Ba2NiGe2O7 (P-421m)

Ba2NiGe2O7 was modelled from Ba2CuGe2O7 (P-421m) by replacing Cu by Ni.

Method
r2SCAN: meta-GGA DFT (VASP), gave the structure
HSE06: hybrid DFT (VASP), at the r2SCAN geometry
PET-OMat-S: machine-learned potential, relaxed for itself
r2SCAN0: hybrid DFT (VASP), at the r2SCAN geometry

Computing times, on virtual CPUs of a shared Intel Xeon server
Method | k-points | One run
r2SCAN (VASP) | 3×3×4 | not given
r2SCAN (GPAW) | 3×3×4 | 33 min on 8 CPUs
r2SCAN0 (VASP) | 2×2×3 | not given
HSE06 (VASP) | 2×2×3 | not given
PET-OMat-S | n/a | under 1 s on 1 CPU
PBEsol+DMFT (w2dynamics) | 6×4×4 | not given
One run is the wall time to compute the 24-atom cell from scratch, at fixed geometry with those k-points, plus any analysis of its bands, orbitals and charges, which differs between methods. DMFT's k-points and times are for primitive cells, which can have fewer atoms, and one run covers its bands and all the iterations of its loop.

r2SCAN0 is a global hybrid on r2SCAN. r2SCAN0 typically makes a semiconductor's gap 0.7 eV too wide. Bulk Ba2NiGe2O7 was computed with parallel spins. At its relaxed geometry under PBEsol, one antiparallel start ends about 85 meV per magnetic atom higher, and no other order was tried.

Structure
The crystal is tetragonal, P-421m (No. 113), with a = 8.429 Å, c = 5.505 Å. Its sites are O 2c (0, 1/2, 0.154), 4e (0.636, 0.136, 0.284), 8f (0.081, 0.183, 0.176); Ni 2a (0, 0, 0); Ge 4e (0.140, 0.360, 0.030); Ba 4e (0.334, 0.166, 0.492). Ba has 8 O at 2.67 to 3.05 Å; Ni has 4 O at 1.94 Å; Ge has 4 O at 1.73 to 1.81 Å.

Properties
Property | Method and value
Band gap (eV) | r2SCAN gives 0.00, HSE06 gives 3.52, r2SCAN0 gives 4.35
Formation energy (eV/atom) | r2SCAN gives −2.239
Spin moment per atom (μB) | r2SCAN gives 0.17, HSE06 gives 0.17, r2SCAN0 gives 0.17
Volume per atom (Å³) | r2SCAN gives 16.29, PET-OMat-S gives 16.92

It has no band gap in r2SCAN. LMBJ in the program VASP has no result, as it failed a test of convergence. Dynamical mean-field theory (PBEsol+DMFT in w2dynamics; U = 8.9 eV and J = 0.93 eV on Ni d; a static U of 8 eV on O p) describes the paramagnet at 600 K. Such results depend on U and J. The paramagnet is an insulator, but the Monte Carlo doesn't settle the size of its gap. It has unscreened d moments of up to 1.9 μB.

Stability
At 0 K, PET-OMat-S finds it unstable against strain.